Relaxed structures from a DFT study of interstitial F in In2O3 (Ia-3)

They can include metastable forms, forms that only their symmetry keeps from distorting, and reference structures, such as a clean host or a free molecule. Many lattices were held, and may come from another functional.

A supercell with the defect (1 F, 32 In and 48 O atoms, charge -1), relaxed in r2SCAN:
81
Lattice="0 0 -10.1756 0 10.1756 0 10.1756 0 0" pbc="T T T"
In 7.63 2.203 -10.174
In 2.536 2.876 -10.174
In 7.621 7.264 -10.152
In 5.073 5.07 -10.129
O 3.665 1.341 -9.201
O 6.517 3.714 -9.164
O 1.431 6.431 -9.225
O 8.746 8.82 -9.207
O 9.203 1.413 -8.837
O 0.975 3.665 -8.834
O 6.041 6.515 -8.801
O 4.11 8.751 -8.833
O 1.338 9.204 -8.763
O 6.431 0.95 -8.744
O 3.741 4.097 -8.731
O 8.846 6.05 -8.748
In 5.102 2.54 -7.951
In 0.001 7.63 -7.972
In 2.875 0.002 -7.639
In 2.225 5.103 -7.635
In 7.294 5.084 -7.628
In 7.972 10.157 -7.621
In 0.001 2.536 -7.3
In 5.089 7.64 -7.282
O 1.341 0.975 -6.511
O 8.849 4.101 -6.529
O 3.772 6.06 -6.496
O 1.012 6.518 -6.462
O 6.427 9.208 -6.494
O 4.097 1.445 -6.434
O 6.059 3.68 -6.404
O 9.202 8.749 -6.434
O 8.751 1.343 -6.065
O 1.444 3.741 -6.079
O 6.549 6.444 -6.135
O 3.646 8.849 -6.074
In 5.07 0.047 -5.103
In 2.54 2.225 -5.073
In 7.639 2.894 -5.086
In 0.046 5.073 -5.105
In 2.547 7.294 -5.091
In 10.158 10.169 -5.087
In 5.166 5.166 -5.009
In 7.593 7.952 -5.027
O 8.938 6.464 -4.221
O 6.514 1.375 -4.134
O 3.679 3.772 -4.116
O 1.427 8.846 -4.125
O 3.714 1.012 -3.658
O 0.95 1.431 -3.745
O 9.208 3.682 -3.748
O 1.374 6.041 -3.661
O 4.04 6.55 -3.732
O 5.954 8.939 -3.712
O 8.805 9.202 -3.656
O 6.444 4.04 -3.626
F 6.589 6.589 -3.587
In 5.084 2.547 -2.881
In 0.023 7.621 -2.912
In 7.264 0.023 -2.554
In 7.952 5.148 -2.583
In 2.203 0.001 -2.545
In 2.893 5.09 -2.536
In 10.157 2.555 -2.203
In 5.148 7.593 -2.224
O 8.82 0.968 -1.43
O 1.343 4.11 -1.424
O 9.202 6.52 -1.37
O 0.968 8.746 -1.355
O 3.741 9.202 -1.427
O 6.05 1.427 -1.329
O 4.101 3.646 -1.326
O 6.463 5.955 -1.237
O 1.413 1.339 -0.972
O 8.749 3.741 -0.974
O 3.681 6.428 -0.968
O 6.52 8.806 -0.974
In 10.169 5.088 -0.017
In 2.554 7.973 -0.018
In 5.088 10.158 -0.006
In 10.161 10.162 -0.014

A supercell with the defect (1 F, 64 In and 96 O atoms, charge -1), relaxed in r2SCAN:
161
Lattice="-10.1756 -10.1756 0 -10.1756 0 -10.1756 0 -10.1756 -10.1756" pbc="T T T"
O -11.598 -11.52 -19.382
O -14.299 -13.829 -19.044
O -16.604 -16.233 -18.924
In -13.053 -15.272 -17.819
In -12.377 -10.187 -17.792
In -15.261 -12.717 -17.477
In -10.171 -7.632 -17.463
O -16.59 -14.288 -16.676
O -13.926 -11.144 -16.675
O -8.827 -9.201 -16.683
O -16.233 -18.924 -16.603
O -14.288 -16.675 -16.59
O -11.152 -11.6 -16.606
O -13.811 -13.908 -16.343
O -18.924 -16.603 -16.233
O -11.598 -8.823 -16.233
In -12.717 -17.477 -15.261
In -17.819 -13.053 -15.272
In -10.19 -10.183 -15.263
In -7.624 -7.959 -15.259
In -15.191 -15.191 -15.191
In -12.76 -12.406 -15.21
O -11.416 -13.892 -14.385
O -13.83 -19.043 -14.298
O -16.676 -16.589 -14.288
O -8.743 -11.511 -14.299
O -13.842 -8.768 -14.3
O -11.144 -16.675 -13.926
O -16.344 -13.81 -13.908
O -14.385 -11.415 -13.892
O -9.209 -8.747 -13.921
O -11.145 -6.509 -13.915
O -13.908 -16.343 -13.81
O -19.044 -14.298 -13.83
O -8.769 -14.3 -13.842
F -13.797 -13.796 -13.797
O -11.544 -11.149 -13.833
O -6.436 -9.202 -13.837
In -15.272 -17.818 -13.053
In -10.153 -12.728 -13.084
In -12.407 -15.209 -12.76
In -17.478 -15.26 -12.717
In -13.084 -10.153 -12.729
In -7.978 -10.174 -12.724
In -2.886 -10.174 -12.717
In -12.372 -5.079 -12.717
In -10.188 -17.792 -12.376
In -15.21 -12.759 -12.407
In -5.08 -12.717 -12.371
In -10.181 -7.632 -12.376
O -11.521 -19.381 -11.598
O -8.823 -16.232 -11.598
O -16.606 -11.152 -11.599
O -6.432 -11.142 -11.605
O -11.528 -9.202 -11.605
O -8.841 -6.063 -11.602
O -11.15 -13.832 -11.544
O -19.382 -11.598 -11.521
O -9.203 -11.605 -11.527
O -4.118 -8.753 -11.51
O -14.299 -8.742 -11.511
O -6.079 -6.53 -11.506
O -11.147 -3.658 -11.517
O -13.893 -14.385 -11.415
O -11.6 -16.606 -11.152
O -16.675 -13.926 -11.144
O -6.51 -13.915 -11.145
O -13.833 -11.543 -11.149
O -3.658 -11.517 -11.146
O -8.758 -8.838 -11.146
O -11.606 -6.431 -11.142
In -7.633 -17.463 -10.171
In -10.183 -15.263 -10.189
In -12.729 -13.084 -10.153
In -17.793 -12.376 -10.188
In -7.633 -12.376 -10.181
In -15.263 -10.189 -10.183
In -10.188 -10.187 -10.188
In -5.086 -10.177 -10.173
In 0.001 -10.174 -10.174
In -12.724 -7.978 -10.174
In -2.54 -7.968 -10.173
In -7.637 -7.297 -10.175
In -10.174 -5.085 -10.177
In -12.717 -2.886 -10.174
In -5.105 -5.104 -10.131
O -8.748 -13.92 -9.208
O -11.606 -11.527 -9.203
O -16.684 -8.827 -9.201
O -6.515 -8.837 -9.202
O -3.657 -6.454 -9.167
O -13.837 -6.436 -9.202
O -8.744 -3.741 -9.219
O -9.202 -16.683 -8.827
O -14.3 -13.841 -8.769
O -16.233 -11.598 -8.823
O -6.064 -11.602 -8.841
O -8.839 -11.146 -8.757
O -11.147 -8.757 -8.839
O -0.971 -8.752 -8.826
O -9.202 -6.514 -8.837
O -11.511 -4.117 -8.753
O -8.827 -0.97 -8.752
O -11.512 -14.298 -8.742
O -13.921 -9.208 -8.748
O -3.742 -9.219 -8.744
O -6.436 -6.077 -8.731
In -10.175 -12.723 -7.978
In -15.259 -7.623 -7.959
In -5.077 -7.641 -7.965
In -10.174 -2.539 -7.968
In -7.959 -15.258 -7.623
In -17.463 -10.171 -7.632
In -12.377 -10.18 -7.633
In -7.298 -10.175 -7.636
In -7.965 -5.076 -7.641
In -2.889 -5.083 -7.617
In -10.176 -7.636 -7.298
In -5.087 -2.537 -7.269
O -13.915 -11.144 -6.509
O -8.837 -9.201 -6.515
O -11.506 -6.078 -6.53
O -1.338 -6.052 -6.511
O -6.42 -4.117 -6.509
O -9.167 -3.656 -6.455
O -9.203 -13.836 -6.436
O -11.143 -11.605 -6.431
O -6.077 -8.731 -6.436
O -4.118 -6.508 -6.419
O -6.53 -11.506 -6.079
O -11.603 -8.841 -6.064
O -8.731 -6.435 -6.077
O -6.511 -1.338 -6.052
O -3.651 -3.74 -6.034
In -12.717 -12.371 -5.08
In -10.177 -10.173 -5.085
In -5.105 -10.13 -5.105
In -7.641 -7.965 -5.077
In -2.537 -7.269 -5.086
In -10.131 -5.104 -5.105
In -5.079 -5.078 -5.078
In -0.001 -5.083 -5.085
In -7.617 -2.889 -5.084
In -5.085 0 -5.083
O -8.753 -11.51 -4.117
O -6.509 -6.419 -4.118
O -1.43 -3.739 -4.114
O -11.517 -11.146 -3.658
O -6.455 -9.166 -3.657
O -9.22 -8.743 -3.741
O -3.741 -6.033 -3.65
O -6.034 -3.65 -3.741
O -4.115 -1.429 -3.739
In -10.175 -12.717 -2.886
In -5.084 -7.617 -2.889
In -7.968 -10.173 -2.539
In -7.27 -5.086 -2.537
O -3.74 -4.114 -1.429
O -6.052 -6.511 -1.338
O -8.753 -8.826 -0.97
In -5.084 -5.085 0

A supercell with the defect (1 F, 32 In and 48 O atoms, charge -1), relaxed in HSE06:
81
Lattice="0 0 -10.1514 0 10.1514 0 10.1514 0 0" pbc="T T T"
In 7.614 2.198 -10.147
In 2.532 2.872 -10.148
In 5.063 5.061 -10.105
In 7.604 7.247 -10.127
O 3.658 1.342 -9.175
O 1.428 6.418 -9.201
O 8.727 8.8 -9.183
O 6.502 3.706 -9.138
O 9.181 1.41 -8.813
O 0.976 3.659 -8.81
O 6.03 6.5 -8.778
O 4.1 8.734 -8.809
O 6.417 0.951 -8.722
O 3.733 4.09 -8.711
O 8.826 6.04 -8.727
O 1.338 9.183 -8.742
In 0.003 7.615 -7.954
In 5.091 2.537 -7.932
In 2.871 0.004 -7.619
In 2.219 5.092 -7.615
In 7.276 5.074 -7.608
In 7.956 10.135 -7.601
In 0.002 2.533 -7.279
In 5.079 7.623 -7.262
O 1.341 0.977 -6.493
O 8.828 4.092 -6.511
O 3.762 6.05 -6.48
O 6.416 9.185 -6.475
O 4.089 1.441 -6.417
O 6.049 3.672 -6.389
O 1.012 6.503 -6.446
O 9.182 8.733 -6.42
O 8.733 1.343 -6.05
O 1.44 3.734 -6.062
O 6.531 6.43 -6.12
O 3.64 8.829 -6.06
In 5.06 0.047 -5.088
In 2.535 2.22 -5.06
In 7.622 2.889 -5.072
In 0.046 5.064 -5.091
In 2.542 7.277 -5.077
In 10.135 10.147 -5.074
In 5.151 5.152 -5
In 7.576 7.934 -5.015
O 8.92 6.452 -4.207
O 6.499 1.374 -4.121
O 3.671 3.763 -4.102
O 1.424 8.827 -4.112
O 0.95 1.429 -3.733
O 9.183 3.676 -3.735
O 1.373 6.031 -3.652
O 4.03 6.532 -3.722
O 5.943 8.921 -3.7
O 3.705 1.014 -3.649
O 6.429 4.031 -3.62
F 6.573 6.574 -3.578
O 8.784 9.181 -3.649
In 5.073 2.544 -2.874
In 0.023 7.606 -2.904
In 7.932 5.137 -2.574
In 2.197 0.005 -2.537
In 7.246 0.025 -2.546
In 2.888 5.08 -2.529
In 10.133 2.551 -2.194
In 5.136 7.578 -2.218
O 8.799 0.969 -1.423
O 1.341 4.101 -1.418
O 9.18 6.503 -1.367
O 0.967 8.728 -1.351
O 3.73 9.184 -1.419
O 6.039 1.425 -1.325
O 4.091 3.641 -1.322
O 6.451 5.945 -1.231
O 1.409 1.339 -0.969
O 8.732 3.731 -0.968
O 3.675 6.417 -0.967
O 6.501 8.785 -0.971
In 10.146 5.078 -0.015
In 2.55 7.957 -0.017
In 5.077 10.137 -0.005
In 10.138 10.14 -0.012

A supercell with the defect (1 F, 32 In and 48 O atoms, charge -1), relaxed in PBEsol:
81
Lattice="0 0 -10.1698 0 10.1698 0 10.1698 0 0" pbc="T T T"
In 7.628 2.203 -10.167
In 2.536 2.879 -10.166
In 5.07 5.07 -10.123
In 7.619 7.262 -10.144
O 3.666 1.343 -9.194
O 6.513 3.715 -9.158
O 1.429 6.43 -9.216
O 8.744 8.819 -9.198
O 9.198 1.414 -8.829
O 0.976 3.667 -8.827
O 6.04 6.512 -8.797
O 4.108 8.75 -8.827
O 1.34 9.199 -8.757
O 6.429 0.954 -8.74
O 3.74 4.095 -8.726
O 8.842 6.051 -8.742
In 0.003 7.629 -7.968
In 5.101 2.54 -7.947
In 2.878 0.004 -7.633
In 2.222 5.102 -7.63
In 7.288 5.083 -7.623
In 7.971 10.154 -7.615
In 0.003 2.537 -7.292
In 5.087 7.637 -7.275
O 1.342 0.977 -6.503
O 8.844 4.1 -6.522
O 3.769 6.059 -6.489
O 1.011 6.514 -6.455
O 6.424 9.204 -6.488
O 4.094 1.445 -6.43
O 6.058 3.681 -6.4
O 9.195 8.745 -6.427
O 8.749 1.344 -6.061
O 1.443 3.741 -6.075
O 6.543 6.443 -6.133
O 3.647 8.846 -6.07
In 5.069 0.047 -5.099
In 2.539 2.223 -5.068
In 7.636 2.895 -5.082
In 0.046 5.072 -5.1
In 2.546 7.29 -5.088
In 10.154 10.165 -5.082
In 5.163 5.164 -5.006
In 7.588 7.953 -5.023
O 8.93 6.461 -4.21
O 6.511 1.373 -4.129
O 3.68 3.77 -4.111
O 1.427 8.843 -4.12
O 3.714 1.012 -3.656
O 0.953 1.43 -3.74
O 9.203 3.682 -3.745
O 1.372 6.041 -3.658
O 4.036 6.544 -3.727
O 5.959 8.931 -3.709
O 8.804 9.198 -3.651
O 6.442 4.037 -3.626
F 6.578 6.579 -3.591
In 5.082 2.547 -2.881
In 0.025 7.62 -2.908
In 7.261 0.026 -2.55
In 7.951 5.147 -2.581
In 2.202 0.004 -2.541
In 2.894 5.088 -2.533
In 10.153 2.556 -2.199
In 5.146 7.589 -2.218
O 8.817 0.972 -1.425
O 1.343 4.109 -1.42
O 9.197 6.519 -1.365
O 0.971 8.746 -1.352
O 3.742 9.196 -1.425
O 6.05 1.428 -1.327
O 4.099 3.649 -1.325
O 6.46 5.96 -1.239
O 1.412 1.341 -0.971
O 8.744 3.743 -0.974
O 3.681 6.426 -0.966
O 6.518 8.806 -0.972
In 10.164 5.088 -0.015
In 2.554 7.972 -0.017
In 5.087 10.155 -0.006
In 10.158 10.159 -0.011
